Relaxed structures: Cd2ZnTe3

In Cd2ZnTe3, every Te atom was replaced by S or Se. Each began in the structure of Cd2ZnTe3, and the atoms and the lattice relaxed within its symmetry.

Cd2ZnTe3 (I-4m2), relaxed in PBEsol (VASP):
{"group": "I-4m2", "cell": {"a": 4.481, "c": 19.148}, "sites": [["Cd", "4e", 0, 0, 0.3374], ["Te", "2d", 0, 0.5, 0.75], ["Te", "4f", 0, 0.5, 0.0747], ["Zn", "2a", 0, 0, 0]]}

Cd2ZnTe3 (I-4m2), relaxed in RPBE (GPAW):
{"group": "I-4m2", "cell": {"a": 4.618, "c": 19.729}, "sites": [["Cd", "4e", 0, 0, 0.3372], ["Te", "2d", 0, 0.5, 0.75], ["Te", "4f", 0, 0.5, 0.0752], ["Zn", "2a", 0, 0, 0]]}

Cd2ZnS3 (I-4m2), relaxed in PBEsol (VASP):
{"group": "I-4m2", "cell": {"a": 3.991, "c": 17.195}, "sites": [["Cd", "4e", 0, 0, 0.3387], ["S", "2d", 0, 0.5, 0.75], ["S", "4f", 0, 0.5, 0.0722], ["Zn", "2a", 0, 0, 0]]}

Cd2ZnSe3 (I-4m2), relaxed in PBEsol (VASP):
{"group": "I-4m2", "cell": {"a": 4.183, "c": 17.959}, "sites": [["Cd", "4e", 0, 0, 0.3382], ["Se", "2d", 0, 0.5, 0.75], ["Se", "4f", 0, 0.5, 0.0732], ["Zn", "2a", 0, 0, 0]]}

Cd2ZnSe3 (I-4m2), relaxed in RPBE (GPAW):
{"group": "I-4m2", "cell": {"a": 4.309, "c": 18.46}, "sites": [["Cd", "4e", 0, 0, 0.3379], ["Se", "2d", 0, 0.5, 0.75], ["Se", "4f", 0, 0.5, 0.0738], ["Zn", "2a", 0, 0, 0]]}
